Relaxed structures: MgZr2Pt

The outermost plane of Mg on both faces of a (110) film of MgZr2Pt was replaced by Ca, Cd or In. The film has 20 atoms in its cell. They relaxed, at the in-plane lattice that an earlier step gave it.

A (110) film of MgZr2Pt, about 12 Å thick, relaxed in PBEsol:
20
Lattice="7.1606 0 0 0 4.6848 0 0 0 22.3694" pbc="T T F"
Mg 7.115 2.342 6.389
Pt 1.552 0 6.626
Zr 2.974 2.342 6.554
Zr 5.081 0 6.702
Pt 1.538 2.342 8.817
Zr 5.084 2.342 8.779
Mg 0.004 0 8.861
Zr 3.042 0 8.866
Pt 1.511 0 11.185
Zr 5.063 0 11.185
Zr 3.065 2.342 11.185
Mg 7.149 2.342 11.185
Mg 0.004 0 13.509
Zr 3.042 0 13.503
Pt 1.538 2.342 13.552
Zr 5.084 2.342 13.59
Pt 1.552 0 15.743
Zr 5.081 0 15.667
Zr 2.974 2.342 15.816
Mg 7.115 2.342 15.98

A (110) film of MgZr2Pt, about 12 Å thick, with Ca for the outermost Mg, relaxed in PBEsol:
20
Lattice="7.1606 0 0 0 4.6848 0 0 0 22.5928" pbc="T T F"
Ca 7.072 2.342 5.841
Pt 1.633 0 6.69
Zr 3.047 2.342 6.684
Zr 5.032 0 6.914
Mg 0.023 0 8.931
Pt 1.519 2.342 8.89
Zr 5.09 2.342 8.928
Zr 3.018 0 9.013
Pt 1.457 0 11.296
Zr 5.062 0 11.296
Zr 3.032 2.342 11.296
Mg 7.152 2.342 11.296
Zr 3.018 0 13.58
Mg 0.023 0 13.662
Pt 1.519 2.342 13.703
Zr 5.09 2.342 13.665
Zr 5.032 0 15.679
Pt 1.633 0 15.903
Zr 3.047 2.342 15.909
Ca 7.072 2.342 16.752

A (110) film of MgZr2Pt, about 12 Å thick, with Cd for the outermost Mg, relaxed in PBEsol:
20
Lattice="7.1606 0 0 0 4.6848 0 0 0 22.5928" pbc="T T F"
Cd 7.019 2.342 6.533
Pt 1.568 0 6.73
Zr 2.91 2.342 6.659
Zr 5.099 0 6.762
Zr 5.089 2.342 8.873
Mg 0.018 0 8.971
Zr 3.066 0 8.963
Pt 1.576 2.342 8.979
Pt 1.534 0 11.296
Zr 5.09 0 11.296
Zr 3.096 2.342 11.296
Mg 7.156 2.342 11.296
Mg 0.018 0 13.622
Zr 3.066 0 13.63
Pt 1.576 2.342 13.613
Zr 5.089 2.342 13.72
Zr 5.099 0 15.831
Pt 1.568 0 15.863
Zr 2.91 2.342 15.934
Cd 7.019 2.342 16.06

A (110) film of MgZr2Pt, about 12 Å thick, with In for the outermost Mg, relaxed in PBEsol:
20
Lattice="7.1606 0 0 0 4.6848 0 0 0 22.5928" pbc="T T F"
In 7.049 2.342 6.504
Zr 2.939 2.342 6.635
Pt 1.529 0 6.708
Zr 5.122 0 6.761
Zr 5.088 2.342 8.895
Mg 0.014 0 8.985
Zr 3.056 0 8.95
Pt 1.572 2.342 8.964
Pt 1.529 0 11.296
Zr 5.074 0 11.296
Zr 3.072 2.342 11.296
Mg 7.157 2.342 11.296
Mg 0.014 0 13.608
Zr 3.056 0 13.643
Pt 1.572 2.342 13.629
Zr 5.088 2.342 13.698
Zr 5.122 0 15.832
Pt 1.529 0 15.885
Zr 2.939 2.342 15.958
In 7.049 2.342 16.089
